Relaxed structures: YNiAl4Ge2

In YNiAl4Ge2, every Ge atom was replaced by Si, Ga or Sn. Each began in the structure of YNiAl4Ge2, and the atoms and the lattice relaxed within its symmetry.

YNiAl4Ge2 (R-3m), relaxed in r2SCAN:
{"group": "R-3m", "cell": {"a": 4.07, "c": 30.849}, "sites": [["Al", "6c", 0, 0, 0.1891], ["Al", "6c", 0, 0, 0.4229], ["Ge", "6c", 0, 0, 0.2764], ["Ni", "3b", 0, 0, 0.5], ["Y", "3a", 0, 0, 0]]}

YNiAl4Ge2 (R-3m), relaxed in PBEsol:
{"group": "R-3m", "cell": {"a": 4.06, "c": 30.585}, "sites": [["Al", "6c", 0, 0, 0.1893], ["Al", "6c", 0, 0, 0.4222], ["Ge", "6c", 0, 0, 0.2774], ["Ni", "3b", 0, 0, 0.5], ["Y", "3a", 0, 0, 0]]}

YNiAl4Ge2 (R-3m), relaxed in r2SCAN+rVV10:
{"group": "R-3m", "cell": {"a": 4.062, "c": 30.758}, "sites": [["Al", "6c", 0, 0, 0.1891], ["Al", "6c", 0, 0, 0.4228], ["Ge", "6c", 0, 0, 0.2766], ["Ni", "3b", 0, 0, 0.5], ["Y", "3a", 0, 0, 0]]}

YNiAl4Ge2 (R-3m), relaxed in HSE06:
{"group": "R-3m", "cell": {"a": 4.073, "c": 30.813}, "sites": [["Al", "6c", 0, 0, 0.1889], ["Al", "6c", 0, 0, 0.4228], ["Ge", "6c", 0, 0, 0.2766], ["Ni", "3b", 0, 0, 0.5], ["Y", "3a", 0, 0, 0]]}

YNiAl4Si2 (R-3m), relaxed in PBEsol:
{"group": "R-3m", "cell": {"a": 4.035, "c": 30.319}, "sites": [["Al", "6c", 0, 0, 0.1903], ["Al", "6c", 0, 0, 0.4208], ["Ni", "3b", 0, 0, 0.5], ["Si", "6c", 0, 0, 0.2769], ["Y", "3a", 0, 0, 0]]}

YNiAl4Si2 (R-3m), relaxed in r2SCAN+rVV10:
{"group": "R-3m", "cell": {"a": 4.04, "c": 30.548}, "sites": [["Al", "6c", 0, 0, 0.19], ["Al", "6c", 0, 0, 0.4217], ["Ni", "3b", 0, 0, 0.5], ["Si", "6c", 0, 0, 0.2759], ["Y", "3a", 0, 0, 0]]}

YNiAl4Si2 (R-3m), relaxed in HSE06:
{"group": "R-3m", "cell": {"a": 4.046, "c": 30.555}, "sites": [["Al", "6c", 0, 0, 0.1896], ["Al", "6c", 0, 0, 0.4216], ["Ni", "3b", 0, 0, 0.5], ["Si", "6c", 0, 0, 0.2762], ["Y", "3a", 0, 0, 0]]}

YNiAl4Ga2 (R-3m), relaxed in PBEsol:
{"group": "R-3m", "cell": {"a": 4.106, "c": 30.061}, "sites": [["Al", "6c", 0, 0, 0.1903], ["Al", "6c", 0, 0, 0.4198], ["Ga", "6c", 0, 0, 0.2776], ["Ni", "3b", 0, 0, 0.5], ["Y", "3a", 0, 0, 0]]}

YNiAl4Ga2 (R-3m), relaxed in r2SCAN+rVV10:
{"group": "R-3m", "cell": {"a": 4.108, "c": 30.276}, "sites": [["Al", "6c", 0, 0, 0.1902], ["Al", "6c", 0, 0, 0.4205], ["Ga", "6c", 0, 0, 0.2763], ["Ni", "3b", 0, 0, 0.5], ["Y", "3a", 0, 0, 0]]}

YNiAl4Ga2 (R-3m), relaxed in HSE06:
{"group": "R-3m", "cell": {"a": 4.129, "c": 30.387}, "sites": [["Al", "6c", 0, 0, 0.1898], ["Al", "6c", 0, 0, 0.4205], ["Ga", "6c", 0, 0, 0.2762], ["Ni", "3b", 0, 0, 0.5], ["Y", "3a", 0, 0, 0]]}

YNiAl4Sn2 (R-3m), relaxed in PBEsol:
{"group": "R-3m", "cell": {"a": 4.205, "c": 32.341}, "sites": [["Al", "6c", 0, 0, 0.1859], ["Al", "6c", 0, 0, 0.4279], ["Ni", "3b", 0, 0, 0.5], ["Sn", "6c", 0, 0, 0.2762], ["Y", "3a", 0, 0, 0]]}

YNiAl4Sn2 (R-3m), relaxed in r2SCAN+rVV10:
{"group": "R-3m", "cell": {"a": 4.212, "c": 32.496}, "sites": [["Al", "6c", 0, 0, 0.1858], ["Al", "6c", 0, 0, 0.4283], ["Ni", "3b", 0, 0, 0.5], ["Sn", "6c", 0, 0, 0.2755], ["Y", "3a", 0, 0, 0]]}

YNiAl4Sn2 (R-3m), relaxed in HSE06:
{"group": "R-3m", "cell": {"a": 4.22, "c": 32.564}, "sites": [["Al", "6c", 0, 0, 0.1858], ["Al", "6c", 0, 0, 0.4282], ["Ni", "3b", 0, 0, 0.5], ["Sn", "6c", 0, 0, 0.2754], ["Y", "3a", 0, 0, 0]]}

YNiAl4Sn2 (R-3m), held on the lattice of YNiAl4Ge2, relaxed in r2SCAN:
{"group": "R-3m", "cell": {"a": 4.071, "c": 30.839}, "sites": [["Al", "6c", 0, 0, 0.1864], ["Al", "6c", 0, 0, 0.4268], ["Ni", "3b", 0, 0, 0.5], ["Sn", "6c", 0, 0, 0.2767], ["Y", "3a", 0, 0, 0]]}

YNiAl4Sn2 (R-3m), held on the lattice of YNiAl4Ge2, relaxed in PBEsol:
{"group": "R-3m", "cell": {"a": 4.06, "c": 30.585}, "sites": [["Al", "6c", 0, 0, 0.1866], ["Al", "6c", 0, 0, 0.4262], ["Ni", "3b", 0, 0, 0.5], ["Sn", "6c", 0, 0, 0.2777], ["Y", "3a", 0, 0, 0]]}

YNiAl4Sn2 (R-3m), held on the lattice of YNiAl4Ge2, relaxed in r2SCAN+rVV10:
{"group": "R-3m", "cell": {"a": 4.063, "c": 30.755}, "sites": [["Al", "6c", 0, 0, 0.1865], ["Al", "6c", 0, 0, 0.4267], ["Ni", "3b", 0, 0, 0.5], ["Sn", "6c", 0, 0, 0.2769], ["Y", "3a", 0, 0, 0]]}

YNiAl4Sn2 (R-3m), held on the lattice of YNiAl4Ge2, relaxed in HSE06:
{"group": "R-3m", "cell": {"a": 4.073, "c": 30.813}, "sites": [["Al", "6c", 0, 0, 0.1865], ["Al", "6c", 0, 0, 0.4266], ["Ni", "3b", 0, 0, 0.5], ["Sn", "6c", 0, 0, 0.2769], ["Y", "3a", 0, 0, 0]]}
